Relaxed structures from a DFT study of interstitial C in AlSb (F-43m)

They can include metastable forms and reference structures, such as a clean host or a free molecule. Learned potentials proposed many of the starting structures, and made any amorphous part.

A periodic cell (Al27CSb27), relaxed in DD-RSH-CAM:
55
Lattice="9.2372 0 -9.2372 0 9.2372 -9.2372 9.2372 9.2372 0" pbc="T T T"
Al 9.495 9.474 -18.042
Sb 14.136 14.206 -17.015
Sb 17.019 17.05 -16.881
Sb 11.976 11.835 -16.556
C 10.382 10.385 -16.515
Al 11.692 9.146 -15.6
Al 9.29 11.763 -15.515
Al 15.379 12.383 -15.467
Al 18.389 15.328 -15.376
Sb 13.607 10.806 -14.113
Sb 10.574 13.786 -13.984
Sb 7.63 10.661 -13.825
Sb 16.91 13.793 -13.789
Sb 13.765 16.833 -13.849
Sb 10.637 7.602 -13.75
Al 12.187 12.357 -12.422
Al 15.335 15.34 -12.285
Al 9.116 9.153 -12.205
Sb 4.828 10.675 -10.984
Sb 13.834 7.804 -10.861
Sb 10.722 10.775 -10.817
Sb 13.774 13.78 -10.802
Sb 7.721 13.914 -10.805
Sb 10.851 4.551 -10.719
Sb 7.645 7.56 -10.662
Sb 16.991 10.718 -10.684
Sb 10.739 17.068 -10.646
Al 3.757 12.583 -9.6
Al 12.27 9.261 -9.26
Al 9.205 12.316 -9.258
Al 15.38 12.301 -9.259
Al 12.273 15.369 -9.28
Al 9.241 6.027 -9.152
Al 6.111 9.178 -9.184
Sb 4.431 7.738 -7.678
Sb 10.764 7.679 -7.719
Sb 7.664 10.775 -7.714
Sb 13.835 10.756 -7.707
Sb 10.734 13.851 -7.701
Sb 7.741 4.44 -7.62
Al 6.126 6.144 -6.21
Al 12.247 6.063 -6.198
Al 9.218 9.225 -6.185
Al 12.282 12.292 -6.183
Al 15.294 9.163 -6.13
Sb 4.59 4.615 -4.661
Sb 7.669 7.692 -4.661
Sb 10.756 10.757 -4.628
Al 6.242 3.143 -3.179
Al 6.16 9.3 -3.184
Al 3.097 6.137 -3.07
Al 9.262 6.227 -3.062
Al 12.277 9.203 -3.086
Al 0.017 3.021 -3.018
Al 6.361 6.448 -0.14

A periodic cell (Al27CSb27, net moment 2 μB), relaxed in HSE06:
55
Lattice="9.2372 0 -9.2372 0 9.2372 -9.2372 9.2372 9.2372 0" pbc="T T T"
Al 15.4 15.395 -18.437
C 10.795 10.771 -18.207
Sb 13.705 13.712 -17.106
Sb 17.085 17.084 -17.088
Sb 10.672 10.696 -16.145
Sb 16.902 13.892 -14.007
Sb 13.893 16.904 -14.017
Sb 10.775 7.617 -13.8
Sb 7.627 10.77 -13.795
Sb 13.935 10.799 -13.82
Sb 10.803 13.933 -13.81
Al 15.398 15.402 -12.411
Al 9.242 9.232 -12.322
Al 12.322 12.316 -12.323
Sb 10.726 4.627 -10.872
Sb 4.62 10.725 -10.884
Sb 16.919 10.834 -10.878
Sb 10.835 16.923 -10.892
Sb 7.68 7.682 -10.821
Sb 13.878 7.681 -10.784
Sb 10.78 10.78 -10.794
Sb 7.681 13.879 -10.782
Sb 13.88 13.881 -10.823
Al 9.244 6.159 -9.293
Al 6.153 9.245 -9.296
Al 12.328 9.23 -9.271
Al 9.23 12.325 -9.271
Al 15.393 12.311 -9.289
Al 12.309 15.396 -9.294
Sb 7.694 4.624 -7.753
Sb 4.616 7.699 -7.752
Sb 10.776 7.692 -7.746
Sb 7.686 10.775 -7.749
Sb 13.867 10.78 -7.739
Sb 10.782 13.867 -7.744
Al 12.322 6.098 -6.264
Al 15.468 9.245 -6.256
Al 6.101 12.328 -6.269
Al 9.24 15.457 -6.257
Al 6.155 6.157 -6.21
Al 9.237 9.238 -6.213
Al 12.321 12.32 -6.207
Al 9.055 3.261 -5.929
Al 3.246 9.063 -5.946
Sb 4.625 4.619 -4.661
Sb 7.699 7.697 -4.67
Sb 10.777 10.781 -4.68
Al 12.363 9.193 -3.224
Al 9.195 12.361 -3.212
Al 6.127 3.101 -3.067
Al 3.11 6.118 -3.069
Al 9.211 6.185 -3.079
Al 6.19 9.205 -3.081
Al 0.232 0.217 -0.256
Al 2.866 2.854 -0.248

A periodic cell (Al27CSb27, net moment 2 μB), relaxed in DD-RSH-CAM:
55
Lattice="9.2372 0 -9.2372 0 9.2372 -9.2372 9.2372 9.2372 0" pbc="T T T"
Al 15.4 15.395 -18.435
C 10.796 10.77 -18.213
Sb 13.703 13.711 -17.107
Sb 17.086 17.086 -17.089
Sb 10.669 10.694 -16.149
Sb 16.901 13.893 -14.009
Sb 13.894 16.904 -14.02
Sb 10.775 7.616 -13.799
Sb 7.627 10.771 -13.794
Sb 13.936 10.799 -13.819
Sb 10.803 13.934 -13.809
Al 15.398 15.402 -12.411
Al 9.243 9.232 -12.322
Al 12.322 12.316 -12.323
Sb 10.725 4.627 -10.871
Sb 4.619 10.725 -10.883
Sb 16.919 10.834 -10.877
Sb 10.836 16.923 -10.892
Sb 7.68 7.682 -10.821
Sb 13.879 7.682 -10.783
Sb 10.78 10.78 -10.794
Sb 7.681 13.879 -10.781
Sb 13.88 13.881 -10.823
Al 9.244 6.159 -9.293
Al 6.153 9.244 -9.296
Al 12.328 9.23 -9.271
Al 9.23 12.325 -9.271
Al 15.392 12.311 -9.288
Al 12.309 15.395 -9.294
Sb 7.694 4.624 -7.754
Sb 4.616 7.699 -7.752
Sb 10.776 7.692 -7.746
Sb 7.687 10.774 -7.748
Sb 13.867 10.78 -7.739
Sb 10.783 13.867 -7.743
Al 12.32 6.097 -6.265
Al 15.47 9.246 -6.256
Al 6.1 12.328 -6.27
Al 9.241 15.458 -6.258
Al 6.154 6.157 -6.21
Al 9.238 9.238 -6.212
Al 12.32 12.319 -6.206
Al 9.056 3.261 -5.93
Al 3.245 9.064 -5.947
Sb 4.625 4.619 -4.662
Sb 7.699 7.697 -4.671
Sb 10.777 10.781 -4.678
Al 12.364 9.192 -3.226
Al 9.194 12.362 -3.213
Al 6.126 3.102 -3.065
Al 3.112 6.118 -3.067
Al 9.21 6.186 -3.078
Al 6.191 9.204 -3.081
Al 0.233 0.218 -0.255
Al 2.865 2.854 -0.247

A periodic cell (Al27CSb27, charge -1, atomic moments summing to 0.4 μB), relaxed in r2SCAN+rVV10:
55
Lattice="9.2372 0 -9.2372 0 9.2372 -9.2372 9.2372 9.2372 0" pbc="T T T"
Al 15.349 15.375 -18.402
C 11.243 10.369 -17.407
Sb 17.041 16.988 -17.068
Sb 13.73 13.721 -16.984
Sb 9.652 10.594 -15.886
Al 6.291 9.261 -15.445
Al 15.383 12.331 -15.408
Sb 10.846 7.821 -14.023
Sb 13.786 10.711 -14.01
Sb 16.993 13.844 -13.906
Sb 13.951 16.921 -13.942
Sb 10.849 14.043 -13.689
Sb 7.464 10.878 -13.631
Al 9.254 9.27 -12.418
Al 12.347 12.264 -12.375
Al 15.446 15.364 -12.364
Al 12.401 18.439 -12.4
Al 9.26 3.091 -12.296
Al 12.223 6.196 -12.313
Al 15.399 9.278 -12.315
Sb 7.789 7.663 -10.851
Sb 13.862 7.684 -10.796
Sb 10.781 10.773 -10.811
Sb 13.948 13.762 -10.832
Sb 10.893 16.916 -10.821
Sb 10.84 4.505 -10.671
Sb 4.56 10.731 -10.715
Sb 17.102 10.702 -10.705
Sb 7.667 13.888 -10.735
Al 6.236 9.192 -9.32
Al 12.347 9.246 -9.263
Al 9.25 12.32 -9.257
Al 12.396 15.311 -9.317
Al 6.256 3.016 -9.239
Al 9.28 6.131 -9.247
Al 0.539 9.377 -9.149
Al 2.874 11.893 -9.025
Sb 4.669 7.666 -7.804
Sb 7.615 4.732 -7.698
Sb 10.798 7.709 -7.717
Sb 7.693 10.781 -7.73
Sb 13.893 10.776 -7.7
Sb 10.799 13.87 -7.729
Al 3.023 9.413 -6.71
Al 0.011 6.21 -6.203
Al 12.348 6.157 -6.192
Al 9.254 9.259 -6.183
Al 12.327 12.319 -6.18
Al 6.096 6.225 -6.132
Al 8.907 3.579 -5.7
Sb 4.547 4.675 -4.608
Sb 7.698 7.738 -4.624
Sb 10.8 10.779 -4.624
Al 9.198 6.255 -2.988
Al 5.954 3.182 -2.91
